Orthorhombic PdRh3Co6 from first principles

PdRh3Co6 was built from Rh2Co3 (I4/mmm) by replacing 25% of the Rh by Pd in an ordered pattern.

PBEsol: plane-wave DFT (our DFT code), gave the structure
PET-OMat-S: machine-learned potential, relaxed for itself
r2SCAN: meta-GGA DFT (VASP), at the PBEsol geometry

Computing times, on virtual CPUs of a shared AMD EPYC server
Method | k-points | One run
PBEsol (our DFT code) | 8×8×8 | 2 min on 2 CPUs
r2SCAN (VASP) | 8×8×8 | not given
PET-OMat-S | n/a | under 1 s on 1 CPU
One run is the wall time to compute the 10-atom cell from scratch, at fixed geometry with those k-points, plus any analysis of its bands, orbitals and charges, which differs between methods.

The density of states is a broadened average over interpolated bands, and can be 20% or more from the value at the Fermi level itself. Bulk PdRh3Co6 was computed with parallel spins. At its relaxed geometry under PBEsol, the lower of two antiparallel starts ends within 15 meV per magnetic atom, so the true order is left open.

The crystal is orthorhombic (Amm2). Its primitive cell in POSCAR format:
PdRh3Co6
1.0
-2.6006 2.6006 0
-2.6021 -2.6021 0
-1.301 -1.301 8.7795
Co Pd Rh
6 1 3
Direct
0 0.9997 0.0006
0.5 0.5002 0.9996
0 0.5915 0.8169
0.5 0.0911 0.8179
0.5 0.9101 0.1798
0 0.4102 0.1795
0 0.8073 0.3854
0.5 0.3047 0.3906
0.5 0.6927 0.6146
0 0.1925 0.615

Property | Method and value
Formation energy (eV/atom) | PBEsol gives 0.083, PET-OMat-S gives 0.064
Spin moment per atom (μB) | PBEsol gives 1.10, r2SCAN gives 1.40
Volume per atom (Å³) | PBEsol gives 11.88, PET-OMat-S gives 12.39
Bulk modulus (GPa) | PBEsol gives 241, PET-OMat-S gives 180
Density of states within 0.4 eV of E_F (states/eV per atom) | PBEsol gives 1.33, r2SCAN gives 1.01
Shear modulus (GPa) | PBEsol gives 118, PET-OMat-S gives 100

It has no band gap in PBEsol, and the states at the Fermi level are mainly Co d and Rh d.

At 0 K, PBEsol finds no imaginary vibration at the zone centre. In PBEsol it is unstable against its elements.